Computed properties of HfVCN (P3m1)

This crystal was built from HfNbCN (P3m1; itself made from HfN by substitution) by replacing Nb by V.

Method
The geometry is from PBEsol (VASP, 520 eV cutoff) under symmetry constraints. Values from the machine-learned potential SevenNet-l3i5 follow a separate relaxation.

Computing times, on virtual CPUs of a shared server
Method | k-points | One run
PBEsol (VASP) | 15×15×8 | 94 s on 1 CPU
LAK (VASP) | 15×15×8 | 3.3 min on 2 CPUs
SevenNet-l3i5 | n/a | under 1 s on 1 CPU
One run is the wall time to compute the 4-atom cell from scratch, at fixed geometry with those k-points, plus any analysis of its bands, orbitals and charges, which differs between methods.

The density of states is a broadened average over interpolated bands, and can be 20% or more from the value at the Fermi level itself. The orbitals' densities at the program's own Fermi level add up to more than the PBEsol density of states. Two such values in three are over 10% too low, and some by half. The formation energy's elemental references include diamond-cubic C. The Fermi velocity is from interpolated bands, which at times puts it 10 to 20% too low.

Structure
The crystal is trigonal (P3m1). Its primitive cell in extended XYZ format, in Å:
4
Lattice="3.0041 0 0 -1.5021 2.6016 0 0 0 5.1803" pbc="T T T"
C 0 0 2.471
N 0 0 0.103
V 0 1.734 1.326
Hf 1.502 0.867 3.871

Stability
At 0 K, SevenNet-l3i5 finds no imaginary vibration in a supercell of 32 atoms.

Properties
Formation energy (eV/atom): PBEsol gives −1.039, SevenNet-l3i5 gives −0.958
Volume per atom (Å³): PBEsol gives 10.12, SevenNet-l3i5 gives 10.56
Bulk modulus (GPa): SevenNet-l3i5 gives 291
Density of states at E_F (states/eV per atom): PBEsol gives 0.17
Mean Fermi velocity (10⁵ m/s): PBEsol gives 4.4

It has no band gap in PBEsol, and the states at the Fermi level are mainly V d and Hf d.